Relaxed structures: MgCu2SiSe4

In MgCu2SiSe4, a fraction x of the Cu atoms was replaced by Ag. Every composition used one cell of 8 atoms with 2 of these sites, and the atoms and the lattice relaxed.

MgCu2SiSe4 (I-42m), relaxed in PBEsol+D3(BJ)-ATM (our DFT code):
{"group": "I-42m", "cell": {"a": 5.621, "c": 10.617}, "sites": [["Cu", "4d", 0, 0.5, 0.25], ["Mg", "2a", 0, 0, 0], ["Se", "8i", 0.2291, 0.2291, 0.6307], ["Si", "2b", 0, 0, 0.5]]}

MgCu2SiSe4 (I-42m), relaxed in BEEF-vdW (VASP):
{"group": "I-42m", "cell": {"a": 5.757, "c": 11.128}, "sites": [["Cu", "4d", 0, 0.5, 0.25], ["Mg", "2a", 0, 0, 0], ["Se", "8i", 0.2281, 0.2281, 0.6266], ["Si", "2b", 0, 0, 0.5]]}

MgCu2SiSe4 (I-42m), relaxed in r2SCAN+SOC (our DFT code):
{"group": "I-42m", "cell": {"a": 5.681, "c": 10.87}, "sites": [["Cu", "4d", 0, 0.5, 0.25], ["Mg", "2a", 0, 0, 0], ["Se", "8i", 0.2281, 0.2281, 0.6282], ["Si", "2b", 0, 0, 0.5]]}

MgCu2SiSe4 (I-42m), relaxed in HISS (our DFT code):
{"group": "I-42m", "cell": {"a": 5.684, "c": 10.914}, "sites": [["Cu", "4d", 0, 0.5, 0.25], ["Mg", "2a", 0, 0, 0], ["Se", "8i", 0.2262, 0.2262, 0.6255], ["Si", "2b", 0, 0, 0.5]]}

MgCu2SiSe4 (I-42m), relaxed in LDA (CP2K):
{"group": "I-42m", "cell": {"a": 5.626, "c": 10.752}, "sites": [["Cu", "4d", 0, 0.5, 0.25], ["Mg", "2a", 0, 0, 0], ["Se", "8i", 0.2279, 0.2279, 0.6311], ["Si", "2b", 0, 0, 0.5]]}

MgCuAgSiSe4 (I-4), relaxed in PBEsol+D3(BJ)-ATM (our DFT code):
{"group": "I-4", "cell": {"a": 5.718, "c": 10.929}, "sites": [["Ag", "2d", 0, 0.5, 0.75], ["Cu", "2c", 0, 0.5, 0.25], ["Mg", "2a", 0, 0, 0], ["Se", "8g", 0.2128, 0.7568, 0.3767], ["Si", "2b", 0, 0, 0.5]]}

MgCuAgSiSe4 (I-4), relaxed in BEEF-vdW (VASP):
{"group": "I-4", "cell": {"a": 5.837, "c": 11.582}, "sites": [["Ag", "2d", 0, 0.5, 0.75], ["Cu", "2c", 0, 0.5, 0.25], ["Mg", "2a", 0, 0, 0], ["Se", "8g", 0.2112, 0.7576, 0.3812], ["Si", "2b", 0, 0, 0.5]]}

MgCuAgSiSe4 (I-4), relaxed in r2SCAN+SOC (our DFT code):
{"group": "I-4", "cell": {"a": 5.772, "c": 11.268}, "sites": [["Ag", "2d", 0, 0.5, 0.75], ["Cu", "2c", 0, 0.5, 0.25], ["Mg", "2a", 0, 0, 0], ["Se", "8g", 0.2108, 0.7573, 0.3795], ["Si", "2b", 0, 0, 0.5]]}

MgCuAgSiSe4 (I-4), relaxed in HISS (our DFT code):
{"group": "I-4", "cell": {"a": 5.755, "c": 11.355}, "sites": [["Ag", "2d", 0, 0.5, 0.75], ["Cu", "2c", 0, 0.5, 0.25], ["Mg", "2a", 0, 0, 0], ["Se", "8g", 0.2108, 0.7603, 0.3817], ["Si", "2b", 0, 0, 0.5]]}

MgCuAgSiSe4 (I-4), relaxed in LDA (CP2K):
{"group": "I-4", "cell": {"a": 5.724, "c": 11.047}, "sites": [["Ag", "2d", 0, 0.5, 0.75], ["Cu", "2c", 0, 0.5, 0.25], ["Mg", "2a", 0, 0, 0], ["Se", "8g", 0.2116, 0.7585, 0.3759], ["Si", "2b", 0, 0, 0.5]]}

MgAg2SiSe4 (I-42m), relaxed in PBEsol+D3(BJ)-ATM (our DFT code):
{"group": "I-42m", "cell": {"a": 5.726, "c": 11.643}, "sites": [["Ag", "4d", 0, 0.5, 0.25], ["Mg", "2a", 0, 0, 0], ["Se", "8i", 0.2276, 0.2276, 0.6155], ["Si", "2b", 0, 0, 0.5]]}

MgAg2SiSe4 (I-42m), relaxed in BEEF-vdW (VASP):
{"group": "I-42m", "cell": {"a": 5.834, "c": 12.438}, "sites": [["Ag", "4d", 0, 0.5, 0.25], ["Mg", "2a", 0, 0, 0], ["Se", "8i", 0.2263, 0.2263, 0.6107], ["Si", "2b", 0, 0, 0.5]]}

MgAg2SiSe4 (I-42m), relaxed in HISS (our DFT code):
{"group": "I-42m", "cell": {"a": 5.762, "c": 12.112}, "sites": [["Ag", "4d", 0, 0.5, 0.25], ["Mg", "2a", 0, 0, 0], ["Se", "8i", 0.2251, 0.2251, 0.6108], ["Si", "2b", 0, 0, 0.5]]}

MgAg2SiSe4 (I-42m), relaxed in LDA (CP2K):
{"group": "I-42m", "cell": {"a": 5.754, "c": 11.657}, "sites": [["Ag", "4d", 0, 0.5, 0.25], ["Mg", "2a", 0, 0, 0], ["Se", "8i", 0.2259, 0.2259, 0.6166], ["Si", "2b", 0, 0, 0.5]]}
